Computed properties of Pb3SiC (Ima2)

This crystal was derived from Ge3SiC (Ima2; itself made from Ge by substitution) by replacing Ge by Pb.

We optimised the atoms and lattice with plane-wave r2SCAN in VASP, keeping the symmetry. For comparison we relaxed it with PBEsol (VASP) and the machine-learned potential PET-OMAD-S.

Computing times, on virtual CPUs of a shared Intel Xeon server
Method | k-points | One run
r2SCAN (VASP) | 8×8×8 | 3.2 min on 12 CPUs
PBEsol (VASP) | 8×8×8 | 2.9 min on 6 CPUs
TPSS (VASP) | 8×8×8 | 9.5 min on 2 CPUs
PET-OMAD-S | n/a | under 1 s on 1 CPU
One run is the wall time to compute the 10-atom cell from scratch, at fixed geometry with those k-points, plus any analysis of its bands, orbitals and charges, which differs between methods.

The cell's proportions changed by 68% as it relaxed. A machine-learned potential finds that this structure, once disturbed, distorts and gains at least 298 meV per atom. The formation energy's elemental references include diamond-cubic C. The density of states is a broadened average over interpolated bands, and can be 20% or more from the value at the Fermi level itself.

data_Pb3SiC
_symmetry_space_group_name_H-M 'Ima2'
_symmetry_Int_Tables_number 46
_cell_length_a 2.995
_cell_length_b 6.003
_cell_length_c 25.92
_cell_angle_alpha 90
_cell_angle_beta 90
_cell_angle_gamma 90
loop_
_atom_site_label
_atom_site_fract_x
_atom_site_fract_y
_atom_site_fract_z
C1 0.75 0.0632 0.4251
Si1 0.25 0.6697 0.3846
Pb1 0.25 0.7477 0.2779
Pb2 0.75 0.2465 0.0168
Pb3 0.25 0.7473 0.1456

Property | Method and value
Formation energy (eV/atom) | r2SCAN gives 0.526, PBEsol gives 0.514, PET-OMAD-S gives 0.514
Volume per atom (Å³) | r2SCAN gives 23.30, PBEsol gives 22.74, PET-OMAD-S gives 22.68
Density of states at E_F (states/eV per atom) | r2SCAN gives 0.28, PBEsol gives 0.31

It has no band gap in r2SCAN, and the states at the Fermi level are mainly Pb p.

At 0 K, PET-OMAD-S finds a vibration that is very soft or unstable. In r2SCAN it is unstable against its elements.